Relaxed structures: KNaCdSnS4

In KNaCdSnS4, every K atom was replaced by Rb, Cs or Tl. Each began in the structure of KNaCdSnS4, and the atoms and the lattice relaxed within its symmetry.

KNaCdSnS4 (I-4), relaxed in LDA (GPAW) (doubtful: it relaxed to a cell whose proportions differ from the given one's by over 8%):
{"group": "I-4", "cell": {"a": 6.895, "c": 8.328}, "sites": [["Cd", "2c", 0, 0.5, 0.25], ["K", "2a", 0, 0, 0], ["Na", "2d", 0, 0.5, 0.75], ["S", "8g", 0.1947, 0.7814, 0.3488], ["Sn", "2b", 0, 0, 0.5]]}

KNaCdSnS4 (I-4), relaxed in MS0 (VASP):
{"group": "I-4", "cell": {"a": 6.977, "c": 8.952}, "sites": [["Cd", "2c", 0, 0.5, 0.25], ["K", "2a", 0, 0, 0], ["Na", "2d", 0, 0.5, 0.75], ["S", "8g", 0.1918, 0.7842, 0.354], ["Sn", "2b", 0, 0, 0.5]]}

KNaCdSnS4 (I-4), relaxed in SCAN (VASP):
{"group": "I-4", "cell": {"a": 6.998, "c": 8.65}, "sites": [["Cd", "2c", 0, 0.5, 0.25], ["K", "2a", 0, 0, 0], ["Na", "2d", 0, 0.5, 0.75], ["S", "8g", 0.1919, 0.7845, 0.3509], ["Sn", "2b", 0, 0, 0.5]]}

KNaCdSnS4 (I-4), relaxed in revPBE0+SOC (our DFT code):
{"group": "I-4", "cell": {"a": 6.971, "c": 9.364}, "sites": [["Cd", "2c", 0, 0.5, 0.25], ["K", "2a", 0, 0, 0], ["Na", "2d", 0, 0.5, 0.75], ["S", "8g", 0.1878, 0.7824, 0.3592], ["Sn", "2b", 0, 0, 0.5]]}

KNaCdSnS4 (I-4), relaxed in vdW-DF-cx (SIESTA) (doubtful: it relaxed to a cell whose proportions differ from the given one's by over 8%):
{"group": "I-4", "cell": {"a": 7.098, "c": 8.387}, "sites": [["Cd", "2c", 0, 0.5, 0.25], ["K", "2a", 0, 0, 0], ["Na", "2d", 0, 0.5, 0.75], ["S", "8g", 0.1941, 0.7823, 0.3467], ["Sn", "2b", 0, 0, 0.5]]}

RbNaCdSnS4 (I-4), relaxed in PBEsol (our DFT code):
{"group": "I-4", "cell": {"a": 7.042, "c": 8.691}, "sites": [["Cd", "2c", 0, 0.5, 0.25], ["Na", "2d", 0, 0.5, 0.75], ["Rb", "2a", 0, 0, 0], ["S", "8g", 0.1862, 0.7844, 0.3484], ["Sn", "2b", 0, 0, 0.5]]}

RbNaCdSnS4 (I-4), relaxed in r2SCAN (our DFT code):
{"group": "I-4", "cell": {"a": 7.084, "c": 8.786}, "sites": [["Cd", "2c", 0, 0.5, 0.25], ["Na", "2d", 0, 0.5, 0.75], ["Rb", "2a", 0, 0, 0], ["S", "8g", 0.1853, 0.7868, 0.3493], ["Sn", "2b", 0, 0, 0.5]]}

RbNaCdSnS4 (I-4), relaxed in LDA (GPAW):
{"group": "I-4", "cell": {"a": 6.963, "c": 8.414}, "sites": [["Cd", "2c", 0, 0.5, 0.25], ["Na", "2d", 0, 0.5, 0.75], ["Rb", "2a", 0, 0, 0], ["S", "8g", 0.1889, 0.7843, 0.3459], ["Sn", "2b", 0, 0, 0.5]]}

RbNaCdSnS4 (I-4), relaxed in MS0 (VASP):
{"group": "I-4", "cell": {"a": 7.062, "c": 8.956}, "sites": [["Cd", "2c", 0, 0.5, 0.25], ["Na", "2d", 0, 0.5, 0.75], ["Rb", "2a", 0, 0, 0], ["S", "8g", 0.1857, 0.7877, 0.3502], ["Sn", "2b", 0, 0, 0.5]]}

RbNaCdSnS4 (I-4), relaxed in SCAN (VASP):
{"group": "I-4", "cell": {"a": 7.069, "c": 8.72}, "sites": [["Cd", "2c", 0, 0.5, 0.25], ["Na", "2d", 0, 0.5, 0.75], ["Rb", "2a", 0, 0, 0], ["S", "8g", 0.1868, 0.7867, 0.349], ["Sn", "2b", 0, 0, 0.5]]}

RbNaCdSnS4 (I-4), relaxed in revPBE0+SOC (our DFT code):
{"group": "I-4", "cell": {"a": 7.08, "c": 9.276}, "sites": [["Cd", "2c", 0, 0.5, 0.25], ["Na", "2d", 0, 0.5, 0.75], ["Rb", "2a", 0, 0, 0], ["S", "8g", 0.1813, 0.7861, 0.3547], ["Sn", "2b", 0, 0, 0.5]]}

CsNaCdSnS4 (I-4), relaxed in PBEsol (our DFT code):
{"group": "I-4", "cell": {"a": 7.113, "c": 8.896}, "sites": [["Cd", "2c", 0, 0.5, 0.25], ["Cs", "2a", 0, 0, 0], ["Na", "2d", 0, 0.5, 0.75], ["S", "8g", 0.1791, 0.7864, 0.3476], ["Sn", "2b", 0, 0, 0.5]]}

CsNaCdSnS4 (I-4), relaxed in r2SCAN (our DFT code):
{"group": "I-4", "cell": {"a": 7.161, "c": 9.037}, "sites": [["Cd", "2c", 0, 0.5, 0.25], ["Cs", "2a", 0, 0, 0], ["Na", "2d", 0, 0.5, 0.75], ["S", "8g", 0.1775, 0.7888, 0.3488], ["Sn", "2b", 0, 0, 0.5]]}

CsNaCdSnS4 (I-4), relaxed in LDA (GPAW):
{"group": "I-4", "cell": {"a": 7.03, "c": 8.671}, "sites": [["Cd", "2c", 0, 0.5, 0.25], ["Cs", "2a", 0, 0, 0], ["Na", "2d", 0, 0.5, 0.75], ["S", "8g", 0.1815, 0.7863, 0.3457], ["Sn", "2b", 0, 0, 0.5]]}

CsNaCdSnS4 (I-4), relaxed in MS0 (VASP):
{"group": "I-4", "cell": {"a": 7.143, "c": 9.143}, "sites": [["Cd", "2c", 0, 0.5, 0.25], ["Cs", "2a", 0, 0, 0], ["Na", "2d", 0, 0.5, 0.75], ["S", "8g", 0.1783, 0.7901, 0.349], ["Sn", "2b", 0, 0, 0.5]]}

CsNaCdSnS4 (I-4), relaxed in SCAN (VASP):
{"group": "I-4", "cell": {"a": 7.147, "c": 9.012}, "sites": [["Cd", "2c", 0, 0.5, 0.25], ["Cs", "2a", 0, 0, 0], ["Na", "2d", 0, 0.5, 0.75], ["S", "8g", 0.178, 0.7887, 0.3488], ["Sn", "2b", 0, 0, 0.5]]}

CsNaCdSnS4 (I-4), relaxed in revPBE0+SOC (our DFT code):
{"group": "I-4", "cell": {"a": 7.171, "c": 9.408}, "sites": [["Cd", "2c", 0, 0.5, 0.25], ["Cs", "2a", 0, 0, 0], ["Na", "2d", 0, 0.5, 0.75], ["S", "8g", 0.1737, 0.7886, 0.3527], ["Sn", "2b", 0, 0, 0.5]]}

TlNaCdSnS4 (I-4), relaxed in PBEsol (our DFT code):
{"group": "I-4", "cell": {"a": 6.995, "c": 8.449}, "sites": [["Cd", "2c", 0, 0.5, 0.25], ["Na", "2d", 0, 0.5, 0.75], ["S", "8g", 0.1931, 0.7806, 0.3507], ["Sn", "2b", 0, 0, 0.5], ["Tl", "2a", 0, 0, 0]]}

TlNaCdSnS4 (I-4), relaxed in r2SCAN (our DFT code):
{"group": "I-4", "cell": {"a": 7.031, "c": 8.663}, "sites": [["Cd", "2c", 0, 0.5, 0.25], ["Na", "2d", 0, 0.5, 0.75], ["S", "8g", 0.1908, 0.7837, 0.3518], ["Sn", "2b", 0, 0, 0.5], ["Tl", "2a", 0, 0, 0]]}

TlNaCdSnS4 (I-4), relaxed in LDA (GPAW) (doubtful: it relaxed to a cell whose proportions differ from the given one's by over 8%):
{"group": "I-4", "cell": {"a": 6.918, "c": 8.17}, "sites": [["Cd", "2c", 0, 0.5, 0.25], ["Na", "2d", 0, 0.5, 0.75], ["S", "8g", 0.196, 0.78, 0.3488], ["Sn", "2b", 0, 0, 0.5], ["Tl", "2a", 0, 0, 0]]}

TlNaCdSnS4 (I-4), relaxed in MS0 (VASP):
{"group": "I-4", "cell": {"a": 6.981, "c": 8.964}, "sites": [["Cd", "2c", 0, 0.5, 0.25], ["Na", "2d", 0, 0.5, 0.75], ["S", "8g", 0.192, 0.7833, 0.3549], ["Sn", "2b", 0, 0, 0.5], ["Tl", "2a", 0, 0, 0]]}

TlNaCdSnS4 (I-4), relaxed in SCAN (VASP):
{"group": "I-4", "cell": {"a": 7.014, "c": 8.608}, "sites": [["Cd", "2c", 0, 0.5, 0.25], ["Na", "2d", 0, 0.5, 0.75], ["S", "8g", 0.1917, 0.7841, 0.3508], ["Sn", "2b", 0, 0, 0.5], ["Tl", "2a", 0, 0, 0]]}

TlNaCdSnS4 (I-4), relaxed in revPBE0+SOC (our DFT code):
{"group": "I-4", "cell": {"a": 6.976, "c": 9.377}, "sites": [["Cd", "2c", 0, 0.5, 0.25], ["Na", "2d", 0, 0.5, 0.75], ["S", "8g", 0.1876, 0.782, 0.3594], ["Sn", "2b", 0, 0, 0.5], ["Tl", "2a", 0, 0, 0]]}

TlNaCdSnS4 (I-4), relaxed in vdW-DF-cx (SIESTA) (doubtful: it relaxed to a cell whose proportions differ from the given one's by over 8%):
{"group": "I-4", "cell": {"a": 7.118, "c": 8.249}, "sites": [["Cd", "2c", 0, 0.5, 0.25], ["Na", "2d", 0, 0.5, 0.75], ["S", "8g", 0.1948, 0.7815, 0.3464], ["Sn", "2b", 0, 0, 0.5], ["Tl", "2a", 0, 0, 0]]}
